Relaxed structures: Sr3ZrRuO7

Hydrostatic pressure was applied to Sr3ZrRuO7. The atoms and the lattice relaxed at each pressure.

Sr3ZrRuO7 (I4mm), spin-polarized, unstable to distortion according to a learned potential, relaxed in r2SCAN:
{"group": "I4mm", "cell": {"a": 4.041, "c": 20.68}, "sites": [["O", "2a", 0, 0, 0.2001], ["O", "2a", 0, 0, 0.8045], ["O", "2a", 0, 0, 0.9965], ["O", "4b", 0, 0.5, 0.0972], ["O", "4b", 0, 0.5, 0.4025], ["Ru", "2a", 0, 0, 0.9005], ["Sr", "2a", 0, 0, 0.3175], ["Sr", "2a", 0, 0, 0.4947], ["Sr", "2a", 0, 0, 0.6882], ["Zr", "2a", 0, 0, 0.0986]]}

Sr3ZrRuO7 (I4mm), spin-polarized, unstable to distortion according to a learned potential, relaxed in r2SCAN+D3(BJ):
{"group": "I4mm", "cell": {"a": 4.027, "c": 20.624}, "sites": [["O", "2a", 0, 0, 0.2002], ["O", "2a", 0, 0, 0.8042], ["O", "2a", 0, 0, 0.9965], ["O", "4b", 0, 0.5, 0.0971], ["O", "4b", 0, 0.5, 0.4025], ["Ru", "2a", 0, 0, 0.9005], ["Sr", "2a", 0, 0, 0.3175], ["Sr", "2a", 0, 0, 0.495], ["Sr", "2a", 0, 0, 0.6883], ["Zr", "2a", 0, 0, 0.0987]]}

Sr3ZrRuO7 (I4mm), at 4 GPa, spin-polarized, relaxed in r2SCAN:
{"group": "I4mm", "cell": {"a": 4.001, "c": 20.527}, "sites": [["O", "2a", 0, 0, 0.2005], ["O", "2a", 0, 0, 0.8037], ["O", "2a", 0, 0, 0.9967], ["O", "4b", 0, 0.5, 0.0969], ["O", "4b", 0, 0.5, 0.4025], ["Ru", "2a", 0, 0, 0.9004], ["Sr", "2a", 0, 0, 0.3172], ["Sr", "2a", 0, 0, 0.4954], ["Sr", "2a", 0, 0, 0.6884], ["Zr", "2a", 0, 0, 0.0988]]}

Sr3ZrRuO7 (I4mm), at 4 GPa, spin-polarized, relaxed in PBEsol (doubtful):
{"group": "I4mm", "cell": {"a": 3.965, "c": 20.445}, "sites": [["O", "2a", 0, 0, 0.2008], ["O", "2a", 0, 0, 0.803], ["O", "2a", 0, 0, 0.9971], ["O", "4b", 0, 0.5, 0.0966], ["O", "4b", 0, 0.5, 0.4022], ["Ru", "2a", 0, 0, 0.9005], ["Sr", "2a", 0, 0, 0.3169], ["Sr", "2a", 0, 0, 0.4962], ["Sr", "2a", 0, 0, 0.6888], ["Zr", "2a", 0, 0, 0.099]]}

Sr3ZrRuO7 (I4mm), at 4 GPa, spin-polarized, relaxed in r2SCAN+D3(BJ):
{"group": "I4mm", "cell": {"a": 3.991, "c": 20.461}, "sites": [["O", "2a", 0, 0, 0.2007], ["O", "2a", 0, 0, 0.8035], ["O", "2a", 0, 0, 0.9967], ["O", "4b", 0, 0.5, 0.0968], ["O", "4b", 0, 0.5, 0.4026], ["Ru", "2a", 0, 0, 0.9003], ["Sr", "2a", 0, 0, 0.3173], ["Sr", "2a", 0, 0, 0.4955], ["Sr", "2a", 0, 0, 0.6884], ["Zr", "2a", 0, 0, 0.0988]]}
